Relaxed structures: GaAs

In GaAs, one Ga atom in 16 was replaced by P or Bi. All runs used one cell of 32 atoms, in which the atoms and the lattice relaxed.

GaAs (Pa-3), relaxed in r2SCAN+D3(BJ):
{"group": "Pa-3", "cell": {"a": 6.919}, "sites": [["As", "8c", 0.1426, 0.1426, 0.1426], ["Ga", "8c", 0.1566, 0.6566, 0.8434]]}

GaAs (Pa-3), relaxed in HISS+SOC:
{"group": "Pa-3", "cell": {"a": 6.917}, "sites": [["As", "8c", 0.1423, 0.1423, 0.1423], ["Ga", "8c", 0.158, 0.658, 0.842]]}

P substituting for Ga in GaAs (Pa-3), 1 in 16, relaxed in r2SCAN:
{"group": "R3", "cell": {"a": 9.915, "c": 23.772}, "sites": [["As", "3a", 0, 0, 0.1663], ["As", "3a", 0, 0, 0.317], ["As", "3a", 0, 0, 0.6811], ["As", "3a", 0, 0, 0.8242], ["As", "9b", 0.0226, 0.763, 0.4395], ["As", "9b", 0.0275, 0.7627, 0.9406], ["As", "9b", 0.0888, 0.3977, 0.73], ["As", "9b", 0.0962, 0.4057, 0.2274], ["Ga", "3a", 0, 0, 0.4193], ["Ga", "3a", 0, 0, 0.5799], ["Ga", "3a", 0, 0, 0.9256], ["Ga", "9b", 0.0449, 0.773, 0.6932], ["Ga", "9b", 0.0468, 0.775, 0.1908], ["Ga", "9b", 0.1028, 0.3953, 0.9755], ["Ga", "9b", 0.1135, 0.3973, 0.4764], ["P", "3a", 0, 0, 0.0665]]}

P substituting for Ga in GaAs (Pa-3), 1 in 16, relaxed in PBEsol:
{"group": "R3", "cell": {"a": 9.863, "c": 23.624}, "sites": [["As", "3a", 0, 0, 0.1659], ["As", "3a", 0, 0, 0.3139], ["As", "3a", 0, 0, 0.6831], ["As", "3a", 0, 0, 0.8241], ["As", "9b", 0.0194, 0.762, 0.4387], ["As", "9b", 0.0248, 0.7608, 0.94], ["As", "9b", 0.0888, 0.4017, 0.7309], ["As", "9b", 0.0949, 0.4079, 0.2282], ["Ga", "3a", 0, 0, 0.4177], ["Ga", "3a", 0, 0, 0.5808], ["Ga", "3a", 0, 0, 0.9269], ["Ga", "9b", 0.0464, 0.7738, 0.6932], ["Ga", "9b", 0.0484, 0.7769, 0.1907], ["Ga", "9b", 0.1027, 0.3945, 0.9759], ["Ga", "9b", 0.1146, 0.3969, 0.4767], ["P", "3a", 0, 0, 0.0649]]}

P substituting for Ga in GaAs (Pa-3), 1 in 16, relaxed in r2SCAN+D3(BJ):
{"group": "R3", "cell": {"a": 9.856, "c": 23.616}, "sites": [["As", "3a", 0, 0, 0.1659], ["As", "3a", 0, 0, 0.3165], ["As", "3a", 0, 0, 0.6813], ["As", "3a", 0, 0, 0.8245], ["As", "9b", 0.0224, 0.763, 0.4394], ["As", "9b", 0.0275, 0.7626, 0.9405], ["As", "9b", 0.089, 0.398, 0.7301], ["As", "9b", 0.0963, 0.4059, 0.2275], ["Ga", "3a", 0, 0, 0.4193], ["Ga", "3a", 0, 0, 0.5797], ["Ga", "3a", 0, 0, 0.9264], ["Ga", "9b", 0.0442, 0.7727, 0.693], ["Ga", "9b", 0.0461, 0.775, 0.1907], ["Ga", "9b", 0.1023, 0.3956, 0.9757], ["Ga", "9b", 0.1135, 0.3977, 0.4766], ["P", "3a", 0, 0, 0.0656]]}

P substituting for Ga in GaAs (Pa-3), 1 in 16, relaxed in HSE06:
{"group": "R3", "cell": {"a": 9.918, "c": 23.762}, "sites": [["As", "3a", 0, 0, 0.1657], ["As", "3a", 0, 0, 0.316], ["As", "3a", 0, 0, 0.6818], ["As", "3a", 0, 0, 0.8238], ["As", "9b", 0.0219, 0.763, 0.4393], ["As", "9b", 0.0264, 0.762, 0.9403], ["As", "9b", 0.0896, 0.3999, 0.7304], ["As", "9b", 0.0957, 0.4064, 0.2278], ["Ga", "3a", 0, 0, 0.4186], ["Ga", "3a", 0, 0, 0.5804], ["Ga", "3a", 0, 0, 0.9255], ["Ga", "9b", 0.0459, 0.7734, 0.6933], ["Ga", "9b", 0.048, 0.7759, 0.1907], ["Ga", "9b", 0.103, 0.3945, 0.9758], ["Ga", "9b", 0.1138, 0.397, 0.4765], ["P", "3a", 0, 0, 0.0662]]}

P substituting for Ga in GaAs (Pa-3), 1 in 16, relaxed in HISS+SOC:
{"group": "R3", "cell": {"a": 9.857, "c": 23.617}, "sites": [["As", "3a", 0, 0, 0.1654], ["As", "3a", 0, 0, 0.3171], ["As", "3a", 0, 0, 0.681], ["As", "3a", 0, 0, 0.8244], ["As", "9b", 0.0235, 0.7637, 0.4396], ["As", "9b", 0.028, 0.7628, 0.9406], ["As", "9b", 0.0898, 0.3983, 0.73], ["As", "9b", 0.0965, 0.4055, 0.2274], ["Ga", "3a", 0, 0, 0.4193], ["Ga", "3a", 0, 0, 0.5799], ["Ga", "3a", 0, 0, 0.9258], ["Ga", "9b", 0.0447, 0.7728, 0.6932], ["Ga", "9b", 0.0468, 0.7751, 0.1906], ["Ga", "9b", 0.1026, 0.3952, 0.9757], ["Ga", "9b", 0.1132, 0.3976, 0.4765], ["P", "3a", 0, 0, 0.066]]}

Bi substituting for Ga in GaAs (Pa-3), 1 in 16, relaxed in r2SCAN:
{"group": "R3", "cell": {"a": 10.011, "c": 23.949}, "sites": [["As", "3a", 0, 0, 0.1762], ["As", "3a", 0, 0, 0.3197], ["As", "3a", 0, 0, 0.6814], ["As", "3a", 0, 0, 0.824], ["As", "9b", 0.0218, 0.2589, 0.4402], ["As", "9b", 0.0295, 0.2946, 0.939], ["As", "9b", 0.0886, 0.6801, 0.2267], ["As", "9b", 0.0977, 0.6972, 0.725], ["Bi", "3a", 0, 0, 0.9384], ["Ga", "3a", 0, 0, 0.076], ["Ga", "3a", 0, 0, 0.4203], ["Ga", "3a", 0, 0, 0.5797], ["Ga", "9b", 0.036, 0.2666, 0.6928], ["Ga", "9b", 0.0609, 0.2716, 0.1903], ["Ga", "9b", 0.1075, 0.7091, 0.9738], ["Ga", "9b", 0.1107, 0.715, 0.4738]]}

Bi substituting for Ga in GaAs (Pa-3), 1 in 16, relaxed in PBEsol:
{"group": "R3", "cell": {"a": 9.958, "c": 23.821}, "sites": [["As", "3a", 0, 0, 0.1763], ["As", "3a", 0, 0, 0.3162], ["As", "3a", 0, 0, 0.6828], ["As", "3a", 0, 0, 0.8227], ["As", "9b", 0.0074, 0.7531, 0.4391], ["As", "9b", 0.0282, 0.7633, 0.9411], ["As", "9b", 0.0667, 0.3731, 0.7285], ["As", "9b", 0.0952, 0.4106, 0.2272], ["Bi", "3a", 0, 0, 0.0605], ["Ga", "3a", 0, 0, 0.4193], ["Ga", "3a", 0, 0, 0.5811], ["Ga", "3a", 0, 0, 0.924], ["Ga", "9b", 0.0426, 0.7736, 0.6928], ["Ga", "9b", 0.05, 0.7789, 0.1931], ["Ga", "9b", 0.1024, 0.3995, 0.9739], ["Ga", "9b", 0.1254, 0.3934, 0.4767]]}

Bi substituting for Ga in GaAs (Pa-3), 1 in 16, relaxed in r2SCAN+D3(BJ):
{"group": "R3", "cell": {"a": 9.949, "c": 23.801}, "sites": [["As", "3a", 0, 0, 0.1755], ["As", "3a", 0, 0, 0.3184], ["As", "3a", 0, 0, 0.6804], ["As", "3a", 0, 0, 0.8236], ["As", "9b", 0.0126, 0.755, 0.4399], ["As", "9b", 0.0305, 0.7643, 0.9415], ["As", "9b", 0.0681, 0.3719, 0.7279], ["As", "9b", 0.0963, 0.4081, 0.2266], ["Bi", "3a", 0, 0, 0.0607], ["Ga", "3a", 0, 0, 0.4205], ["Ga", "3a", 0, 0, 0.5796], ["Ga", "3a", 0, 0, 0.9242], ["Ga", "9b", 0.0417, 0.7737, 0.6928], ["Ga", "9b", 0.0477, 0.7773, 0.1928], ["Ga", "9b", 0.1023, 0.4003, 0.9741], ["Ga", "9b", 0.1229, 0.3951, 0.4767]]}

Bi substituting for Ga in GaAs (Pa-3), 1 in 16, relaxed in HSE06:
{"group": "R3", "cell": {"a": 10.013, "c": 23.945}, "sites": [["As", "3a", 0, 0, 0.1755], ["As", "3a", 0, 0, 0.3176], ["As", "3a", 0, 0, 0.6811], ["As", "3a", 0, 0, 0.8231], ["As", "9b", 0.0119, 0.755, 0.4398], ["As", "9b", 0.0296, 0.764, 0.9415], ["As", "9b", 0.0683, 0.3733, 0.7281], ["As", "9b", 0.0959, 0.4089, 0.2268], ["Bi", "3a", 0, 0, 0.0614], ["Ga", "3a", 0, 0, 0.4197], ["Ga", "3a", 0, 0, 0.5803], ["Ga", "3a", 0, 0, 0.9235], ["Ga", "9b", 0.0431, 0.7743, 0.693], ["Ga", "9b", 0.0495, 0.7782, 0.193], ["Ga", "9b", 0.1027, 0.3994, 0.974], ["Ga", "9b", 0.1234, 0.3945, 0.4764]]}

Bi substituting for Ga in GaAs (Pa-3), 1 in 16, relaxed in HISS+SOC:
{"group": "R3", "cell": {"a": 9.953, "c": 23.797}, "sites": [["As", "3a", 0, 0, 0.1762], ["As", "3a", 0, 0, 0.3197], ["As", "3a", 0, 0, 0.6817], ["As", "3a", 0, 0, 0.8246], ["As", "9b", 0.022, 0.2587, 0.4402], ["As", "9b", 0.0295, 0.2945, 0.9389], ["As", "9b", 0.0891, 0.6806, 0.2266], ["As", "9b", 0.098, 0.6976, 0.725], ["Bi", "3a", 0, 0, 0.9382], ["Ga", "3a", 0, 0, 0.076], ["Ga", "3a", 0, 0, 0.4202], ["Ga", "3a", 0, 0, 0.58], ["Ga", "9b", 0.0358, 0.2667, 0.6927], ["Ga", "9b", 0.0607, 0.2713, 0.1902], ["Ga", "9b", 0.1075, 0.7094, 0.9737], ["Ga", "9b", 0.1105, 0.7151, 0.4738]]}
